Computed properties of HgSc2Zr (P4/mmm)

This crystal was built from MgSc2Zr (P4/mmm) by replacing Mg by Hg.

How was it computed?
Structure relaxed by r2SCAN in the program VASP. Also run on that structure: the hybrid HSE06 (VASP). Relaxed separately: PBEsol (GPAW) and the machine-learned potential SevenNet-l3i5.

Computing times, on virtual CPUs of a shared Intel Xeon server
Method | k-points | One run
r2SCAN (VASP) | 12×12×4 | not given
r2SCAN (GPAW) | 12×12×4 | 3.8 min on 6 CPUs
PBEsol (GPAW) | 12×12×4 | 4 min on 2 CPUs
r2SCAN+rVV10 (VASP) | 12×12×4 | not given
HSE06 (VASP) | 10×10×4 | not given
SevenNet-l3i5 | n/a | under 1 s on 1 CPU
One run is the wall time to compute the 4-atom cell from scratch, at fixed geometry with those k-points, plus any analysis of its bands, orbitals and charges, which differs between methods. HSE06 (VASP) takes its exact exchange from every second k-point along each axis.

The Fermi velocity is from interpolated bands, which at times puts it 10 to 20% too low. HSE06 tends to make a metal's bands too wide and its moments too large, so a GGA is often nearer to measurement. The density of states is a broadened average over interpolated bands, and can be 20% or more from the value at the Fermi level itself.

What does the calculation predict?
Property | r2SCAN | HSE06 | PBEsol | SevenNet-l3i5
Formation energy (eV/atom) | −0.275 | n/a | −0.294 | −0.176
Volume per atom (Å³) | 22.69 | n/a | 21.74 | 23.31
Bulk modulus (GPa) | n/a | n/a | n/a | 55
Density of states at E_F (states/eV per atom) | 0.92 | 0.56 | 0.99 | n/a
Mean Fermi velocity (10⁵ m/s) | 2.7 | 3.8 | 2.6 | n/a

It has no band gap in r2SCAN, and the states at the Fermi level are mainly Sc d and Zr d. It has none in HSE06 either.

What is known of its stability?
At 0 K, SevenNet-l3i5 finds a vibration that is very soft or unstable.

Where are the atoms?
Tetragonal, P4/mmm (No. 123), with a = 3.315 Å, c = 8.256 Å
Hg 1c (1/2, 1/2, 0)
Sc 2g (0, 0, 0.236)
Zr 1d (1/2, 1/2, 1/2)